Crystal record: Ag2IrNiCu2Al2 (P-4m2)

Ag2IrNiCu2Al2 was modelled from Ti2IrNiCu2Al2 (P-4m2) by replacing Ti by Ag.

How was it computed?
r2SCAN: meta-GGA DFT (our DFT code), gave the structure
PBEsol: plane-wave DFT (our DFT code), relaxed for itself

Computing times, on virtual CPUs of a shared Intel Xeon server
Method | k-points | One run
r2SCAN (our DFT code) | 9×9×6 | 2.1 min on 1 CPU
PBEsol (our DFT code) | 9×9×6 | 1.8 min on 1 CPU
r2SCAN+rVV10 (VASP) | 9×9×6 | not given
HSE06 (our DFT code) | 7×7×5 | 1.9 min on 4 CPUs
One run is the wall time to compute the 8-atom cell from scratch, at fixed geometry with those k-points, plus any analysis of its bands, orbitals and charges, which differs between methods.

The cell's proportions changed by 32% as it relaxed. The properties listed below are for a state with no moment on Ni. The resistivity is only the part that phonons cause in a perfect, ordered crystal, by the Boltzmann equation with harmonic phonons and no thermal expansion. In tests, half of 74 compounds measured 1.1 to 2 times r2SCAN's value, or 1.2 to 2.1 times PBEsol's, in part from their defects. A quarter measured more, carbides often several times as much, and a few about a third less than was computed. Spin-orbit coupling is left out, and can matter with Ir: in tests with Ta, W, Re, Ir and Pt, leaving it out put the resistivity 4 to 36% low. The mean over directions is the inverse of the mean conductivity, and is near a polycrystal's value.

Where are the atoms?
The crystal is tetragonal (P-4m2). Its primitive cell in extended XYZ format, in Å:
8
Lattice="3.9018 0 0 0 3.9018 0 0 0 7.1929" pbc="T T T"
Al 0 1.951 5.362
Al 1.951 0 1.831
Ag 0 1.951 1.689
Ag 1.951 0 5.504
Ni 0 0 0
Cu 1.951 1.951 0
Cu 0 0 3.596
Ir 1.951 1.951 3.596

What does the calculation predict?
Formation energy (eV/atom): r2SCAN gives −0.127, PBEsol gives −0.150
Volume per atom (Å³): r2SCAN gives 13.69, PBEsol gives 13.50
Resistivity from phonons at 300 K (mean over directions), in μΩ cm: r2SCAN gives 9.0, PBEsol gives 8.8
Bulk modulus (GPa): PBEsol gives 167

It has no band gap in r2SCAN. It has none in HSE06 either.

What is known of its stability?
At 0 K, r2SCAN finds no imaginary vibration in a supercell of 144 atoms.